Sn3WO8 (P2)

This crystal was derived from HfO2 (P21/c) by replacing 25% of the Hf by W in an ordered pattern, then replacing Hf by Sn.

Our DFT code relaxed the cell in PBE, with our DFT code's soft PAW datasets, plane waves to 420 eV, Gaussian smearing of 0.1 eV. That geometry also served for r2SCAN+rVV10 (VASP). A copy was also relaxed with the machine-learned potential CHGNet 0.3.0.

Computing times, on virtual CPUs of a shared Intel Xeon (Granite Rapids) server
Method | k-points | One run
PBE (our DFT code) | 6×6×6 | 3.2 min on 1 CPU
r2SCAN+rVV10 (VASP) | 6×6×6 | not given
HSE03 (our DFT code) | 3×3×3 | 4.4 min on 1 CPU
CHGNet 0.3.0 | n/a | under 1 s on 1 CPU
One run is the wall time to compute the 12-atom cell from scratch, at fixed geometry with those k-points, plus any analysis of its bands, orbitals and charges, which differs between methods.

The cell's proportions changed by 25% as it relaxed. Spin-orbit coupling is left out of the properties listed below, though the crystal holds W.

The crystal is monoclinic (P2). Its primitive cell in POSCAR format:
Sn3WO8
1.0
5.4018 -0.1908 0.4398
-0.1749 5.0245 -0.0164
-0.4729 0.0025 5.8095
O W Sn
8 1 3
Direct
0.37 0.7512 0.8844
0.5354 0.327 0.598
0.5791 0.2208 0.1168
0.4257 0.7322 0.3951
0.0743 0.2678 0.3951
0.9209 0.7792 0.1168
0.9646 0.673 0.598
0.13 0.2488 0.8844
0.25 0.5 0.6733
0.75 0 0.8194
0.75 0.5 0.3274
0.25 0 0.1913

Property | Method and value
Band gap (eV) | PBE gives 0.63, r2SCAN+rVV10 gives 0.74
Formation energy (eV/atom) | PBE gives −1.664
Volume per atom (Å³) | PBE gives 13.21, CHGNet 0.3.0 gives 13.20
Bulk modulus (GPa) | CHGNet 0.3.0 gives 40

In PBE the gap is indirect; the valence edge is mainly O p and Sn s; the conduction edge is mainly Sn s, W d and O p.

At 0 K, CHGNet 0.3.0 finds no imaginary vibration in a supercell of 24 atoms.